Crystal record: Mg4Nb2O9 (P63/m)

Mg4Nb2O9 was derived from Ba4Nb2O9 (P63/m) by replacing Ba by Mg.

How was it computed?
VASP relaxed the cell in HSE06, with PBE PAW potentials (O, Mg, Nb_sv), a 520 eV cutoff, Gaussian smearing of 0.02 eV, 25% exact exchange screened at 0.2 1/Å, and energies, forces and stresses corrected to twice the k-points along each axis by r2SCAN's change. A copy was also relaxed with r2SCAN (VASP) and the machine-learned potential SevenNet-l3i5.

Computing times, on virtual CPUs of a shared AMD EPYC server
Method | k-points | One run
HSE06 (VASP) | 3×3×1 | 15 min on 16 CPUs
r2SCAN (VASP) | 5×5×2 | 3.8 min on 6 CPUs
TASK (VASP) | 5×5×2 | 4.2 min on 4 CPUs
LC-ωPBE (VASP) | 3×3×1 | 8 min on 16 CPUs
SevenNet-l3i5 | n/a | 2.4 s on 1 CPU
One run is the wall time to compute the 30-atom cell from scratch, at fixed geometry with those k-points, plus any analysis of its bands, orbitals and charges, which differs between methods. Semilocal runs correct the energies, forces and stresses of HSE06 (VASP) for a coarse k-mesh, and a single run's time leaves them out.

A machine-learned potential finds that this structure, once disturbed, distorts and gains at least 11 meV per atom. The HSE06 k-mesh is coarse, which can put its gap about 0.1 eV off.

What does the calculation predict?
Property | HSE06 | r2SCAN | SevenNet-l3i5
Band gap (eV) | 5.67 | 4.46 | n/a
Formation energy (eV/atom) | −2.841 | −3.002 | −2.630
Volume per atom (Å³) | 11.02 | 11.01 | 11.49
Bulk modulus (GPa) | n/a | n/a | 118

In HSE06 the gap is nearly direct; the conduction edge is mainly Nb d. LC-ωPBE typically makes a semiconductor's gap 4.5 eV too wide. The hybrid LC-ωPBE in the program VASP disagrees on the band gap, giving 11.26 eV.

What is known of its stability?
At 0 K, SevenNet-l3i5 finds it unstable, with imaginary vibration at the zone centre (down to 131i cm⁻¹).

Where are the atoms?
data_Mg4Nb2O9
_symmetry_space_group_name_H-M 'P63/m'
_symmetry_Int_Tables_number 176
_cell_length_a 5.208
_cell_length_b 5.208
_cell_length_c 14.076
_cell_angle_alpha 90
_cell_angle_beta 90
_cell_angle_gamma 120
loop_
_atom_site_label
_atom_site_fract_x
_atom_site_fract_y
_atom_site_fract_z
O1 0.39 0.0154 0.25
O2 0.3293 0.3142 0.0905
Nb1 0.6667 0.3333 0.14
Mg1 0 0 0.25
Mg2 0 0 0
Mg3 0.3333 0.6667 0.1516